Triclinic Cs4MnGe2O7 from first principles

The starting structure is that of Rb4CuSi2O7 (P-1), with Cu replaced by Mn, Si replaced by Ge, and Rb replaced by Cs.

VASP relaxed the atoms and the lattice in PBE+U, with PBE PAW potentials (O, Mn_pv, Ge_d, Cs_sv), a 520 eV cutoff, Gaussian smearing of 0.05 eV, U = 3.9 eV on Mn d and 4×4×4 k-points along the computed cell's own vectors. r2SCAN was run once at that geometry, with no U, from the same starting spins. The spins are collinear and spin–orbit coupling is left out, so no moment has an orbital part. An atom's moment is the part within a sphere round it, so the atoms' moments needn't add up to the cell's. In a test, such moments on V to Ni lay typically 0.2 to 0.4 μB from measured ordered moments. In a test, a search of spin orders like the one below ended with antiparallel spins for three in four known antiferromagnets, and with parallel ones for seven in eight ferromagnets.

Computing times, on virtual CPUs of a shared server
Method | k-points | Work | Runs | Total CPU time
PBE+U (VASP) | 4×4×4 | 1 cell of 14 atoms, relaxed | 7 | 7.5 h
r2SCAN (VASP) | 4×4×4 | 1 cell of 14 atoms, fixed geometry | 1 | 88 min
A total includes any relaxation, mostly from another method's geometry, and further runs for band edges, spin states, other properties or references, whose cells and meshes can differ.

The PBE+U formation energy is against the pure elements, each relaxed by the same method but with no U on Mn. It includes the fitted corrections of Wang et al. (2021) that the Materials Project uses: −0.687 eV for each O and −1.668 eV for each Mn. In a test on known compounds, such values lay typically 0.05 eV per atom from measured enthalpies, and over 0.18 in one case of ten. It doesn't show whether the crystal is stable against other compounds.

The crystal is triclinic, P-1 (No. 2), with a = 6.838 Å, b = 7.608 Å, c = 7.764 Å, α = 113.9°, β = 100.7°, γ = 107.0°. These and the sites are of the conventional cell, and the computed one has 14 atoms.

Element | Site | Position | Spin moment in PBE+U (μB) | Spin moment in r2SCAN (μB)
O | 2i | 0.4741, 0.2419, 0.2351 | 0.02 | 0.04
O | 2i | 0.1870, 0.2739, 0.4352 | 0.02 | 0.04
O | 2i | 0.2070, 0.8513, 0.2375 | 0.00 | 0.00
O | 1a | 0, 0, 0 | 0.00 | 0.00
Mn | 1h | 1/2, 1/2, 1/2 | 4.57 | 4.46
Ge | 2i | 0.2175, 0.0776, 0.2253 | 0.00 | 0.00
Cs | 2i | 0.3159, 0.0723, 0.7199 | 0.00 | 0.00
Cs | 2i | 0.0787, 0.5483, 0.7843 | 0.00 | 0.00

Property | Method and value
Net spin moment of the 14-atom cell | PBE+U gives 5.00 μB, r2SCAN gives 5.00 μB
Formation energy | PBE+U gives −2.020 eV/atom
Volume | PBE+U gives 23.65 Å³ per atom

In PBE+U the state given has parallel spins, and a gap at the computed k-points. Its spins started with sizes of 5 μB on Mn. The crystal was first relaxed from a start with parallel spins, and two other patterns of signs were then tried at that geometry. The first state is the one given. The nearest other had antiparallel spins that cancel, and lay within 1 meV per atom of Mn of it, above or below. So small a difference leaves the true order open. The relaxation kept the symmetry of the atoms and their starting spins. Any distortions of under 0.02 Å were then averaged out.